Relaxed structures: VIr3

In VIr3, one V atom in 8 was replaced by Fe or Hf. All runs used one cell of 32 atoms, in which the atoms and the lattice relaxed.

VIr3 (Pm-3m), relaxed in HISS:
{"group": "Pm-3m", "cell": {"a": 3.775}, "sites": [["Ir", "3c", 0, 0.5, 0.5], ["V", "1a", 0, 0, 0]]}

Fe substituting for V in VIr3 (Pm-3m), 1 in 8, spin-polarized, relaxed in r2SCAN:
{"group": "Pm-3m", "cell": {"a": 7.62}, "sites": [["Fe", "1a", 0, 0, 0], ["Ir", "12i", 0, 0.2518, 0.2518], ["Ir", "12j", 0.2505, 0.2505, 0.5], ["V", "1b", 0.5, 0.5, 0.5], ["V", "3c", 0, 0.5, 0.5], ["V", "3d", 0, 0, 0.5]]}

Fe substituting for V in VIr3 (Pm-3m), 1 in 8, spin-polarized, relaxed in PBEsol:
{"group": "Pm-3m", "cell": {"a": 7.586}, "sites": [["Fe", "1a", 0, 0, 0], ["Ir", "12i", 0, 0.251, 0.251], ["Ir", "12j", 0.2504, 0.2504, 0.5], ["V", "1b", 0.5, 0.5, 0.5], ["V", "3c", 0, 0.5, 0.5], ["V", "3d", 0, 0, 0.5]]}

Hf substituting for V in VIr3 (Pm-3m), 1 in 8, relaxed in r2SCAN:
{"group": "Pm-3m", "cell": {"a": 7.654}, "sites": [["Hf", "1a", 0, 0, 0], ["Ir", "12i", 0, 0.2555, 0.2555], ["Ir", "12j", 0.2507, 0.2507, 0.5], ["V", "1b", 0.5, 0.5, 0.5], ["V", "3c", 0, 0.5, 0.5], ["V", "3d", 0, 0, 0.5]]}

Hf substituting for V in VIr3 (Pm-3m), 1 in 8, relaxed in PBEsol:
{"group": "Pm-3m", "cell": {"a": 7.623}, "sites": [["Hf", "1a", 0, 0, 0], ["Ir", "12i", 0, 0.2554, 0.2554], ["Ir", "12j", 0.2507, 0.2507, 0.5], ["V", "1b", 0.5, 0.5, 0.5], ["V", "3c", 0, 0.5, 0.5], ["V", "3d", 0, 0, 0.5]]}

Hf substituting for V in VIr3 (Pm-3m), 1 in 8, relaxed in HSE06:
{"group": "Pm-3m", "cell": {"a": 7.617}, "sites": [["Hf", "1a", 0, 0, 0], ["Ir", "12i", 0, 0.2556, 0.2556], ["Ir", "12j", 0.2508, 0.2508, 0.5], ["V", "1b", 0.5, 0.5, 0.5], ["V", "3c", 0, 0.5, 0.5], ["V", "3d", 0, 0, 0.5]]}

Hf substituting for V in VIr3 (Pm-3m), 1 in 8, relaxed in HISS:
{"group": "Pm-3m", "cell": {"a": 7.588}, "sites": [["Hf", "1a", 0, 0, 0], ["Ir", "12i", 0, 0.2556, 0.2556], ["Ir", "12j", 0.2508, 0.2508, 0.5], ["V", "1b", 0.5, 0.5, 0.5], ["V", "3c", 0, 0.5, 0.5], ["V", "3d", 0, 0, 0.5]]}
